Relaxed structures: KH3Cu2P2O8F2

One point defect at a time was put into KH3Cu2P2O8F2: H vacancy (1-fold site); P vacancy. The perfect cell has 36 atoms. Its lattice was held, and the atoms relaxed.

KH3Cu2P2O8F2 (C2/m), spin-polarized, relaxed in r2SCAN:
{"group": "C2/m", "cell": {"a": 9.084, "b": 6.351, "c": 7.826, "beta": 118.34}, "sites": [["Cu", "4f", 0.25, 0.25, 0.5], ["F", "4i", 0.1821, 0.5, 0.9925], ["H", "2c", 0, 0, 0.5], ["H", "4i", 0.1973, 0, 0.7076], ["K", "2a", 0, 0, 0], ["O", "4i", 0.151, 0, 0.5678], ["O", "4i", 0.1867, 0.5, 0.6824], ["O", "8j", 0.0357, 0.2989, 0.2717], ["P", "4i", 0.0648, 0.5, 0.761]]}

KH3Cu2P2O8F2 (C2/m), spin-polarized, relaxed in PBEsol:
{"group": "C2/m", "cell": {"a": 9.115, "b": 6.363, "c": 7.842, "beta": 118.97}, "sites": [["Cu", "4f", 0.25, 0.25, 0.5], ["F", "4i", 0.1844, 0.5, 0.9951], ["H", "2c", 0, 0, 0.5], ["H", "4i", 0.2027, 0, 0.709], ["K", "2a", 0, 0, 0], ["O", "4i", 0.152, 0, 0.5665], ["O", "4i", 0.1864, 0.5, 0.6825], ["O", "8j", 0.036, 0.2976, 0.2704], ["P", "4i", 0.0646, 0.5, 0.761]]}

A neutral H vacancy (1-fold site) in KH3Cu2P2O8F2 (C2/m), 36-atom cell, spin-polarized, relaxed in r2SCAN:
35
Lattice="0 -6.3508 0 -0.7642 -3.1754 -6.8952 9.0835 0 0.0827" pbc="T T T"
K 8.253 -3.175 -6.807
F 6.609 -6.351 -6.686
P 2.286 -3.175 -5.281
P 6.78 -6.351 -5.114
O 3.067 -8.244 -5.031
O 3.067 -4.457 -5.031
O 7.558 -7.638 -4.872
O 7.558 -5.064 -4.872
H 5.353 -3.175 -4.86
H 0.688 -6.351 -4.813
O 0.878 -3.175 -4.773
O 5.369 -6.351 -4.577
O 5.267 -3.175 -3.898
O 0.602 -6.351 -3.848
Cu 4.179 -4.721 -3.462
Cu 4.179 -1.63 -3.462
H 2.043 -6.351 -3.311
Cu 8.664 -4.747 -3.331
H 6.843 -3.175 -3.299
Cu 8.664 -1.604 -3.331
O 3.003 -6.351 -2.939
O 7.751 -3.175 -2.895
O 2.918 -3.175 -2.21
O 7.399 -6.351 -2.121
H 2.926 -6.351 -1.972
O 0.75 -4.467 -1.906
O 0.75 -1.883 -1.906
O 5.197 -5.078 -1.846
O 5.197 -1.273 -1.846
P 1.515 -3.175 -1.668
P 5.989 -6.351 -1.606
F 1.703 -3.175 -0.079
F 2.886 -6.351 0.014
F 6.167 -6.351 -0.01
K 4.597 -3.175 -0.019

A neutral H vacancy (1-fold site) in KH3Cu2P2O8F2 (C2/m), 36-atom cell, spin-polarized, relaxed in PBEsol:
35
Lattice="0 -6.3626 0 -0.7316 -3.1813 -6.8635 9.1146 0 0.0359" pbc="T T T"
K 8.323 -3.181 -6.823
F 6.69 -6.363 -6.709
P 2.333 -3.181 -5.273
P 6.843 -6.363 -5.128
O 3.124 -8.254 -5.036
O 3.124 -4.471 -5.036
O 7.635 -7.66 -4.897
O 7.635 -5.066 -4.897
H 5.34 -3.181 -4.876
H 0.689 -6.363 -4.798
O 0.919 -3.181 -4.762
O 5.429 -6.363 -4.598
O 5.31 -3.181 -3.896
O 0.628 -6.363 -3.818
Cu 4.209 -4.729 -3.459
Cu 4.209 -1.634 -3.459
Cu 8.706 -4.759 -3.362
H 6.868 -3.181 -3.377
Cu 8.706 -1.604 -3.362
H 2.054 -6.363 -3.311
O 3.042 -6.363 -2.951
O 7.797 -3.181 -2.958
O 7.433 -6.363 -2.161
O 2.92 -3.181 -2.179
H 2.99 -6.363 -1.969
O 0.732 -4.482 -1.897
O 0.732 -1.88 -1.897
O 5.221 -5.078 -1.848
O 5.221 -1.284 -1.848
P 1.505 -3.181 -1.659
P 6.02 -6.363 -1.631
F 1.666 -3.181 -0.058
F 2.893 -6.363 -0.021
F 6.22 -6.363 -0.025
K 4.614 -3.181 -0.037

A neutral P vacancy in KH3Cu2P2O8F2 (C2/m), 36-atom cell, spin-polarized, relaxed in r2SCAN:
35
Lattice="0 -6.3508 0 -0.7642 -3.1754 -6.8952 9.0835 0 0.0827" pbc="T T T"
F 6.673 -6.351 -6.808
K -0.451 -3.175 -6.825
P 6.755 -6.351 -5.206
O 7.51 -7.641 -4.919
H 0.601 -6.351 -4.934
O 7.51 -5.06 -4.919
O 3.08 -3.824 -4.863
O 3.08 -2.527 -4.863
O 5.316 -6.351 -4.779
H 5.579 -3.175 -4.805
O 0.453 -3.175 -4.258
O 0.625 -6.351 -3.967
O 5.362 -3.175 -3.861
H 2.192 -6.351 -3.424
Cu 4.136 -4.71 -3.393
Cu 4.136 -1.641 -3.393
Cu 8.652 -4.739 -3.346
H 6.294 -3.175 -3.343
Cu 8.652 -1.612 -3.346
O 3.121 -6.351 -3.078
O 7.541 -3.175 -2.779
O 7.534 -6.351 -2.261
O 2.89 -3.175 -2.139
O 5.368 -5.07 -1.866
O 0.681 -4.463 -1.86
O 0.681 -1.888 -1.86
O 5.368 -1.281 -1.866
H 7.498 -3.175 -1.812
P 1.469 -3.175 -1.654
H 2.946 -6.351 -1.626
P 6.139 -6.351 -1.647
F 2.852 -6.351 -0.636
F 6.431 -6.351 -0.073
F 1.638 -3.175 -0.048
K 4.457 -3.175 -0.015

A neutral P vacancy in KH3Cu2P2O8F2 (C2/m), 36-atom cell, spin-polarized, relaxed in PBEsol (doubtful):
35
Lattice="0 -6.3626 0 -0.7316 -3.1813 -6.8635 9.1146 0 0.0359" pbc="T T T"
K -0.359 -3.181 -6.757
P 6.809 -6.363 -5.222
O 7.565 -7.664 -4.96
O 7.565 -5.061 -4.96
H 0.653 -6.363 -4.932
O 5.355 -6.363 -4.796
O 3.058 -3.814 -4.835
H 5.576 -3.181 -4.758
O 3.058 -2.549 -4.835
O 0.467 -3.181 -4.179
O 0.694 -6.363 -3.952
O 5.271 -3.181 -3.823
H 2.195 -6.363 -3.493
Cu 4.17 -4.713 -3.447
Cu 8.73 -4.737 -3.382
Cu 4.17 -1.65 -3.447
Cu 8.73 -1.626 -3.382
O 3.169 -6.363 -3.159
H 6.526 -3.181 -3.105
O 7.497 -3.181 -2.704
O 7.569 -6.363 -2.341
O 2.898 -3.181 -2.179
O 5.38 -5.077 -1.93
O 5.38 -1.285 -1.93
O 0.681 -4.48 -1.812
O 0.681 -1.883 -1.812
H 2.997 -6.363 -1.713
P 6.171 -6.363 -1.724
P 1.478 -3.181 -1.657
H 7.449 -3.181 -1.723
F 2.901 -6.363 -0.704
F 6.453 -6.363 -0.143
K 4.517 -3.181 -0.122
F 1.715 -3.181 -0.039
F 7.423 -3.181 0.02
